Relaxed structures: GeSi3O8

In GeSi3O8, every Ge atom was replaced by C, Ti, Zr or Sn. Each began in the structure of GeSi3O8, and the atoms and the lattice relaxed within its symmetry.

GeSi3O8 (P3m1), unstable to distortion according to a learned potential, relaxed in AM05 (SIESTA):
{"group": "P3m1", "cell": {"a": 5.381, "c": 8.808}, "sites": [["Ge", "1a", 0, 0, 0.5647], ["O", "1a", 0, 0, 0.7611], ["O", "1c", "2/3", "1/3", 0.2461], ["O", "3d", 0.3333, 0.1666, 0.0037], ["O", "3d", 0.3428, 0.1714, 0.4932], ["Si", "1a", 0, 0, 0.9453], ["Si", "1c", "2/3", "1/3", 0.062], ["Si", "1c", "2/3", "1/3", 0.4303]]}

CSi3O8 (P3m1), unstable to distortion according to a learned potential, relaxed in PBE (VASP):
{"group": "P3m1", "cell": {"a": 5.067, "c": 8.303}, "sites": [["C", "1a", 0, 0, 0.5642], ["O", "1a", 0, 0, 0.7276], ["O", "1c", "2/3", "1/3", 0.2608], ["O", "3d", 0.3044, 0.1522, 0.5082], ["O", "3d", 0.334, 0.167, 0.9927], ["Si", "1a", 0, 0, 0.9215], ["Si", "1c", "2/3", "1/3", 0.0673], ["Si", "1c", "2/3", "1/3", 0.4557]]}

CSi3O8 (P3m1), unstable to distortion according to a learned potential, relaxed in AM05 (SIESTA):
{"group": "P3m1", "cell": {"a": 5.081, "c": 8.311}, "sites": [["C", "1a", 0, 0, 0.564], ["O", "1a", 0, 0, 0.7271], ["O", "1c", "2/3", "1/3", 0.2619], ["O", "3d", 0.3021, 0.151, 0.5072], ["O", "3d", 0.3343, 0.1671, 0.9926], ["Si", "1a", 0, 0, 0.9211], ["Si", "1c", "2/3", "1/3", 0.0683], ["Si", "1c", "2/3", "1/3", 0.4582]]}

TiSi3O8 (P3m1), unstable to distortion according to a learned potential, relaxed in PBE (VASP):
{"group": "P3m1", "cell": {"a": 5.404, "c": 9.019}, "sites": [["O", "1a", 0, 0, 0.7708], ["O", "1c", "2/3", "1/3", 0.2421], ["O", "3d", 0.3333, 0.1667, 0.0076], ["O", "3d", 0.3467, 0.1733, 0.4872], ["Si", "1a", 0, 0, 0.9513], ["Si", "1c", "2/3", "1/3", 0.0624], ["Si", "1c", "2/3", "1/3", 0.4207], ["Ti", "1a", 0, 0, 0.5684]]}

TiSi3O8 (P3m1), unstable to distortion according to a learned potential, relaxed in AM05 (SIESTA):
{"group": "P3m1", "cell": {"a": 5.412, "c": 9.001}, "sites": [["O", "1a", 0, 0, 0.7685], ["O", "1c", "2/3", "1/3", 0.2428], ["O", "3d", 0.3333, 0.1666, 0.0066], ["O", "3d", 0.3458, 0.1729, 0.489], ["Si", "1a", 0, 0, 0.9493], ["Si", "1c", "2/3", "1/3", 0.062], ["Si", "1c", "2/3", "1/3", 0.4228], ["Ti", "1a", 0, 0, 0.5678]]}

ZrSi3O8 (P3m1), unstable to distortion according to a learned potential, relaxed in PBE (VASP):
{"group": "P3m1", "cell": {"a": 5.469, "c": 9.364}, "sites": [["O", "1a", 0, 0, 0.7865], ["O", "1c", "2/3", "1/3", 0.2378], ["O", "3d", 0.3337, 0.1668, 0.013], ["O", "3d", 0.3536, 0.1768, 0.4761], ["Si", "1a", 0, 0, 0.9602], ["Si", "1c", "2/3", "1/3", 0.0648], ["Si", "1c", "2/3", "1/3", 0.4098], ["Zr", "1a", 0, 0, 0.5738]]}

ZrSi3O8 (P3m1), unstable to distortion according to a learned potential, relaxed in AM05 (SIESTA):
{"group": "P3m1", "cell": {"a": 5.478, "c": 9.347}, "sites": [["O", "1a", 0, 0, 0.7845], ["O", "1c", "2/3", "1/3", 0.2383], ["O", "3d", 0.3336, 0.1668, 0.0121], ["O", "3d", 0.3531, 0.1765, 0.4777], ["Si", "1a", 0, 0, 0.9585], ["Si", "1c", "2/3", "1/3", 0.0642], ["Si", "1c", "2/3", "1/3", 0.4116], ["Zr", "1a", 0, 0, 0.5735]]}

SnSi3O8 (P3m1), unstable to distortion according to a learned potential, relaxed in AM05 (SIESTA):
{"group": "P3m1", "cell": {"a": 5.475, "c": 9.242}, "sites": [["O", "1a", 0, 0, 0.7836], ["O", "1c", "2/3", "1/3", 0.241], ["O", "3d", 0.3342, 0.1671, 0.0111], ["O", "3d", 0.3481, 0.174, 0.474], ["Si", "1a", 0, 0, 0.9603], ["Si", "1c", "2/3", "1/3", 0.0663], ["Si", "1c", "2/3", "1/3", 0.4176], ["Sn", "1a", 0, 0, 0.576]]}

TiSi3O8 (P3m1), held on the lattice of GeSi3O8, relaxed in PBE (VASP):
{"group": "P3m1", "cell": {"a": 5.362, "c": 8.783}, "sites": [["O", "1a", 0, 0, 0.7705], ["O", "1c", "2/3", "1/3", 0.2418], ["O", "3d", 0.3333, 0.1667, 0.0071], ["O", "3d", 0.347, 0.1735, 0.4878], ["Si", "1a", 0, 0, 0.9531], ["Si", "1c", "2/3", "1/3", 0.0603], ["Si", "1c", "2/3", "1/3", 0.4222], ["Ti", "1a", 0, 0, 0.5675]]}

TiSi3O8 (P3m1), held on the lattice of GeSi3O8, relaxed in AM05 (SIESTA):
{"group": "P3m1", "cell": {"a": 5.381, "c": 8.808}, "sites": [["O", "1a", 0, 0, 0.7684], ["O", "1c", "2/3", "1/3", 0.2426], ["O", "3d", 0.3333, 0.1667, 0.0063], ["O", "3d", 0.3462, 0.1731, 0.4894], ["Si", "1a", 0, 0, 0.9509], ["Si", "1c", "2/3", "1/3", 0.0602], ["Si", "1c", "2/3", "1/3", 0.4241], ["Ti", "1a", 0, 0, 0.5668]]}
